Relaxed structures: PtZn3

One point defect at a time was put into PtZn3: Zn vacancy (site 1 of 3); Zn vacancy (site 2 of 3); Pt-on-Zn antisite (site 3 of 3). The perfect cell has 32 atoms. Its lattice was held, and the atoms relaxed.

PtZn3 (C2/m), relaxed in r2SCAN:
{"group": "C2/m", "cell": {"a": 5.427, "b": 5.427, "c": 8.058, "beta": 109.68}, "sites": [["Pt", "4i", 0.1255, 0, 0.2522], ["Zn", "4e", 0.25, 0.25, 0], ["Zn", "4h", 0, 0.2503, 0.5], ["Zn", "4i", 0.123, 0.5, 0.246]]}

PtZn3 (C2/m), relaxed in PBEsol:
{"group": "C2/m", "cell": {"a": 5.396, "b": 5.396, "c": 8.034, "beta": 109.62}, "sites": [["Pt", "4i", 0.1262, 0, 0.2514], ["Zn", "4e", 0.25, 0.25, 0], ["Zn", "4h", 0, 0.2497, 0.5], ["Zn", "4i", 0.1233, 0.5, 0.2466]]}

A neutral Zn vacancy (site 1 of 3) in PtZn3 (C2/m), 32-atom cell, relaxed in r2SCAN:
{"group": "P-1", "cell": {"a": 7.674, "b": 7.674, "c": 8.058, "alpha": 103.77, "beta": 103.77, "gamma": 90.0}, "sites": [["Pt", "2i", 0.1842, 0.4363, 0.7482], ["Pt", "2i", 0.1931, 0.9365, 0.7449], ["Pt", "2i", 0.3107, 0.5629, 0.2514], ["Pt", "2i", 0.3204, 0.0644, 0.2549], ["Zn", "1c", 0, 0.5, 0], ["Zn", "1d", 0.5, 0, 0], ["Zn", "1e", 0.5, 0.5, 0], ["Zn", "2i", 0.0581, 0.2931, 0.2344], ["Zn", "2i", 0.0582, 0.8245, 0.2347], ["Zn", "2i", 0.1223, 0.1252, 0.4973], ["Zn", "2i", 0.123, 0.6235, 0.4979], ["Zn", "2i", 0.2475, 0.2424, 0.0002], ["Zn", "2i", 0.2477, 0.7577, 0], ["Zn", "2i", 0.3726, 0.8729, 0.4961], ["Zn", "2i", 0.373, 0.3758, 0.4989], ["Zn", "2i", 0.4375, 0.1916, 0.7532], ["Zn", "2i", 0.4379, 0.6852, 0.7542]]}

A neutral Zn vacancy (site 1 of 3) in PtZn3 (C2/m), 32-atom cell, relaxed in PBEsol:
{"group": "P-1", "cell": {"a": 7.631, "b": 7.631, "c": 8.034, "alpha": 103.74, "beta": 103.74, "gamma": 90.0}, "sites": [["Pt", "2i", 0.1846, 0.4368, 0.7498], ["Pt", "2i", 0.193, 0.9366, 0.7452], ["Pt", "2i", 0.3101, 0.5623, 0.2496], ["Pt", "2i", 0.3201, 0.0643, 0.2545], ["Zn", "1c", 0, 0.5, 0], ["Zn", "1d", 0.5, 0, 0], ["Zn", "1e", 0.5, 0.5, 0], ["Zn", "2i", 0.0586, 0.2943, 0.236], ["Zn", "2i", 0.0588, 0.8241, 0.2363], ["Zn", "2i", 0.1226, 0.1255, 0.4978], ["Zn", "2i", 0.1231, 0.6233, 0.4977], ["Zn", "2i", 0.2465, 0.2416, 0], ["Zn", "2i", 0.2467, 0.7586, 0], ["Zn", "2i", 0.3727, 0.8726, 0.4961], ["Zn", "2i", 0.3733, 0.3761, 0.4993], ["Zn", "2i", 0.4376, 0.1913, 0.7528], ["Zn", "2i", 0.4378, 0.6852, 0.7537]]}

A neutral Zn vacancy (site 2 of 3) in PtZn3 (C2/m), 32-atom cell, relaxed in r2SCAN:
{"group": "C2", "cell": {"a": 10.853, "b": 10.853, "c": 8.058, "beta": 109.68}, "sites": [["Pt", "4c", 0.0642, 0.0005, 0.253], ["Pt", "4c", 0.0656, 0.5032, 0.2459], ["Pt", "4c", 0.1874, 0.7497, 0.7466], ["Pt", "4c", 0.1918, 0.2466, 0.7544], ["Zn", "2b", 0, 0.1343, 0.5], ["Zn", "2b", 0, 0.6165, 0.5], ["Zn", "2b", 0, 0.8753, 0.5], ["Zn", "4c", 0.0573, 0.2561, 0.2553], ["Zn", "4c", 0.0616, 0.7514, 0.2491], ["Zn", "4c", 0.1242, 0.3736, 0.9976], ["Zn", "4c", 0.1244, 0.1253, 0.0042], ["Zn", "4c", 0.125, 0.8763, 0.9998], ["Zn", "4c", 0.1254, 0.6249, 0.995], ["Zn", "4c", 0.1792, 0.4929, 0.7429], ["Zn", "4c", 0.1866, 0.9992, 0.7525], ["Zn", "4c", 0.2414, 0.3749, 0.4996], ["Zn", "4c", 0.2496, 0.1248, 0.4992]]}

A neutral Zn vacancy (site 2 of 3) in PtZn3 (C2/m), 32-atom cell, relaxed in PBEsol:
{"group": "C2", "cell": {"a": 10.792, "b": 10.792, "c": 8.034, "beta": 109.62}, "sites": [["Pt", "4c", 0.0642, 0.0007, 0.2523], ["Pt", "4c", 0.0655, 0.5032, 0.2451], ["Pt", "4c", 0.1879, 0.7496, 0.7473], ["Pt", "4c", 0.192, 0.2465, 0.7552], ["Zn", "2b", 0, 0.1343, 0.5], ["Zn", "2b", 0, 0.6164, 0.5], ["Zn", "2b", 0, 0.8753, 0.5], ["Zn", "4c", 0.0576, 0.2561, 0.2562], ["Zn", "4c", 0.0616, 0.7515, 0.2498], ["Zn", "4c", 0.1242, 0.3736, 0.9977], ["Zn", "4c", 0.1244, 0.1253, 0.0039], ["Zn", "4c", 0.125, 0.8763, 0.9997], ["Zn", "4c", 0.1253, 0.6249, 0.9949], ["Zn", "4c", 0.179, 0.4929, 0.7421], ["Zn", "4c", 0.1862, 0.9991, 0.7516], ["Zn", "4c", 0.2413, 0.3749, 0.4998], ["Zn", "4c", 0.2497, 0.1248, 0.4995]]}

A neutral Pt-on-Zn antisite (site 3 of 3) in PtZn3 (C2/m), 32-atom cell, relaxed in r2SCAN:
32
Lattice="0 -7.6743 0 7.6743 0 0 -1.9186 -1.9186 7.5871" pbc="T T T"
Zn -0.009 -5.751 0.033
Zn 3.845 -5.752 0.037
Zn 1.922 -3.829 0.037
Zn 1.924 -0.009 0.033
Pt -0.015 -7.689 1.89
Pt 3.856 -7.691 1.909
Zn 1.927 -5.748 1.876
Zn 5.748 -5.749 1.871
Pt -0.017 -3.818 1.909
Pt 3.855 -3.82 1.927
Zn 1.926 -1.926 1.871
Zn 5.75 -1.924 1.883
Zn 1.924 -7.674 3.75
Zn 0 -5.75 3.75
Zn 5.75 -7.669 3.767
Zn 3.839 -5.747 3.83
Zn 1.927 -3.835 3.83
Zn 5.746 -3.841 3.848
Zn 0.005 -1.924 3.767
Zn 3.833 -1.929 3.848
Zn 0 -7.674 5.723
Zn 3.835 -7.67 5.716
Pt 1.838 -5.836 5.662
Pt 5.835 -5.835 5.673
Zn 0.005 -3.84 5.716
Pt 3.832 -3.843 5.719
Pt 1.84 -1.839 5.673
Pt 5.831 -1.843 5.677
Zn 3.835 -5.753 7.545
Zn 1.922 -3.839 7.545
Zn 5.75 -3.842 7.539
Zn 3.833 -1.925 7.539

A neutral Pt-on-Zn antisite (site 3 of 3) in PtZn3 (C2/m), 32-atom cell, relaxed in PBEsol:
32
Lattice="0 -7.6314 0 7.6314 0 0 -1.9078 -1.9078 7.5673" pbc="T T T"
Zn -0.009 -5.718 0.034
Zn 3.824 -5.72 0.038
Zn 1.911 -3.807 0.038
Zn 1.914 -0.009 0.034
Pt -0.014 -7.645 1.88
Pt 3.834 -7.648 1.901
Zn 1.915 -5.716 1.876
Zn 5.717 -5.717 1.87
Pt -0.016 -3.798 1.901
Pt 3.833 -3.799 1.916
Zn 1.914 -1.914 1.87
Zn 5.719 -1.913 1.88
Zn 1.912 -7.632 3.743
Zn 0 -5.72 3.743
Zn 5.72 -7.628 3.759
Zn 3.817 -5.719 3.816
Zn 1.913 -3.814 3.816
Zn 5.718 -3.819 3.833
Zn 0.004 -1.912 3.759
Zn 3.813 -1.913 3.833
Zn 0 -7.631 5.702
Zn 3.814 -7.627 5.699
Pt 1.831 -5.801 5.657
Pt 5.8 -5.799 5.666
Zn 0.005 -3.818 5.699
Pt 3.811 -3.821 5.684
Pt 1.832 -1.831 5.666
Pt 5.796 -1.835 5.673
Zn 3.814 -5.717 7.525
Zn 1.914 -3.818 7.525
Zn 5.714 -3.821 7.52
Zn 3.811 -1.917 7.52
